Monoclinic Zn2Sn2SiGeO10 from first principles

This crystal was modelled from CdSnGeO5 (C2/c) by replacing Cd by Zn, then replacing 50% of the Ge by Si in an ordered pattern.

r2SCAN: meta-GGA DFT (VASP), gave the structure
HSE06: hybrid DFT (VASP), at the r2SCAN geometry
PBEsol: plane-wave DFT (VASP), relaxed for itself

Computing times, on virtual CPUs of a shared Intel Xeon server
Method | k-points | One run
r2SCAN (VASP) | 5×5×4 | not given
r2SCAN (GPAW) | 5×5×4 | 72 min on 8 CPUs
PBEsol (VASP) | 5×5×4 | not given
LAK (VASP) | 5×5×4 | not given
HSE06 (VASP) | 3×3×2 | not given
r2SCANh (VASP) | 3×3×2 | not given
One run is the wall time to compute the 16-atom cell from scratch, at fixed geometry with those k-points, plus any analysis of its bands, orbitals and charges, which differs between methods.

The crystal is monoclinic (C2). Its primitive cell in extended XYZ format, in Å:
16
Lattice="3.7894 -4.1381 -0.0665 3.7894 4.1381 -0.0665 -3.5156 0 6.5559" pbc="T T T"
O 1.153 -3.423 4.85
O 2.911 3.4 1.572
O 3.639 -2.133 0.286
O 0.463 2.103 6.011
O 2.182 -2.133 2.858
O 1.843 2.103 3.69
O 4.021 0.021 2.186
O 0.103 0.062 4.236
O 1.8 0.021 0.959
O 2.202 0.062 5.465
Si 1.153 1.19 4.85
Ge 2.911 -1.22 1.572
Zn 1.153 -1.532 4.85
Zn 2.911 1.529 1.572
Sn -1.741 -0.025 3.303
Sn 4.046 -0.025 6.398

Property | Method and value
Band gap (eV) | r2SCAN gives 2.90, HSE06 gives 4.11, PBEsol gives 2.15
Formation energy (eV/atom) | r2SCAN gives −2.009, PBEsol gives −1.867
Volume per atom (Å³) | r2SCAN gives 12.73, PBEsol gives 12.78
Harmonic-mean electron mass (m_e) | r2SCAN gives 0.314, PBEsol gives 0.293

In r2SCAN the gap is direct; the valence edge is mainly O p; the conduction edge is mainly O s and Sn s.

At 0 K, the machine-learned potential SevenNet-0 finds it unstable, with imaginary vibration at the zone centre (down to 85i cm⁻¹). Its r2SCAN energy of mixing from ZnSnGeO5 and ZnSnSiO5 in the C2/c structure is +4 meV/atom.